Relaxed structures: RuPd4AlI2

Biaxial strain was applied to a sheet of RuPd4AlI2 in its plane. Positive strain is tensile. Only the atoms relaxed in the strained cells.

A sheet of RuPd4AlI2, relaxed in PBE (VASP):
8
Lattice="3.965 0 0 0 3.965 0 0 0 20.6753" pbc="T T F"
I 0 0 6.492
Pd 1.983 0 8.517
Pd 0 1.983 8.517
Ru 0 0 10.338
Al 1.983 1.983 10.338
Pd 1.983 0 12.159
Pd 0 1.983 12.159
I 0 0 14.183

A sheet of RuPd4AlI2, +1% biaxial strain in its plane, relaxed in PBE (VASP):
8
Lattice="4.0052 0 0 0 4.0052 0 0 0 20.6753" pbc="T T F"
I 0 0 6.535
Pd 2.003 0 8.542
Pd 0 2.003 8.542
Ru 0 0 10.338
Al 2.003 2.003 10.338
Pd 2.003 0 12.133
Pd 0 2.003 12.133
I 0 0 14.14

A sheet of RuPd4AlI2, +2% biaxial strain in its plane, relaxed in PBE (VASP):
8
Lattice="4.0449 0 0 0 4.0449 0 0 0 20.6753" pbc="T T F"
I 0 0 6.581
Pd 2.022 0 8.569
Pd 0 2.022 8.569
Ru 0 0 10.338
Al 2.022 2.022 10.338
Pd 2.022 0 12.106
Pd 0 2.022 12.106
I 0 0 14.095

A sheet of RuPd4AlI2, +3% biaxial strain in its plane, relaxed in PBE (VASP):
8
Lattice="4.0845 0 0 0 4.0845 0 0 0 20.6753" pbc="T T F"
I 0 0 6.634
Pd 2.042 0 8.602
Pd 0 2.042 8.602
Ru 0 0 10.338
Al 2.042 2.042 10.338
Pd 2.042 0 12.073
Pd 0 2.042 12.073
I 0 0 14.041
